Tetragonal LaCoZnGa2 from first principles

LaCoZnGa2 was built from LaCuZnGa2 (I-4m2) by replacing Cu by Co.

The geometry is from r2SCAN (our DFT code, 500 eV cutoff) under symmetry constraints. Values from the hybrid HSE06 (our DFT code) and PBEsol (our DFT code) follow a separate relaxation.

Computing times, on virtual CPUs of a shared AMD EPYC server
Method | k-points | One run
r2SCAN (our DFT code) | 9×9×9 | 1.7 min on 1 CPU
PBEsol (our DFT code) | 9×9×9 | 54 s on 1 CPU
LAK (VASP) | 9×9×9 | not given
HSEsol (our DFT code) | 7×7×7 | 70 s on 6 CPUs
HSE06 (our DFT code) | 7×7×7 | 86 s on 6 CPUs
PBEsol+DMFT (w2dynamics) | 10×10×10 | not given
One run is the wall time to compute the 5-atom cell from scratch, at fixed geometry with those k-points, plus any analysis of its bands, orbitals and charges, which differs between methods. DMFT's k-points and times are for primitive cells, which can have fewer atoms, and one run covers its bands and all the iterations of its loop.

r2SCAN tends to overstate a metal's moments. HSE06 tends to make a metal's bands too wide and its moments too large, so a GGA is often nearer to measurement. Bulk LaCoZnGa2 was computed with parallel spins. At its relaxed geometry under PBEsol, the lower of two antiparallel starts ends within 15 meV per magnetic atom, so the true order is left open. That test may not hold for r2SCAN, which finds much larger moments.

The crystal is tetragonal (I-4m2). Its primitive cell in JSON:
{"lattice_angstrom": [[-4.2809, 0.0, 0.0], [0.0, 4.2809, 0.0], [2.1405, -2.1405, -5.1489]], "species": ["Co", "Zn", "Ga", "Ga", "La"], "fractional": [[0.25, 0.75, 0.5], [0.75, 0.25, 0.5], [0.6252, 0.6252, 0.2504], [0.3748, 0.3748, 0.7496], [0.0, 0.0, 0.0]]}

At 0 K, r2SCAN finds no imaginary vibration at the zone centre, though the machine-learned potential MACE-MPA-0 finds a vibration that is very soft or unstable.

Property | r2SCAN | HSE06 | PBEsol
Formation energy (eV/atom) | −0.457 | −0.560 | −0.380
Spin moment per atom (μB) | 0.33 | 0.36 | 0.22
Volume per atom (Å³) | 18.87 | 19.46 | 17.97
Bulk modulus (GPa) | n/a | 80 | 94

It has no band gap in r2SCAN, and the states at the Fermi level are mainly La d, Ga p and Co d. It has none in HSEsol or HSE06 either. OFR2 in the program VASP has no result, as it failed a test of convergence. Dynamical mean-field theory (PBEsol+DMFT in w2dynamics; U = 7.3 eV and J = 0.88 eV on Co d; no 4f states) describes the paramagnet at 600 K. Such results depend on U and J. The paramagnet is a metal whose quasiparticles are damped, so its mass enhancement is rough. It has a mass enhancement of 3.0 and unscreened d moments of up to 1.2 μB.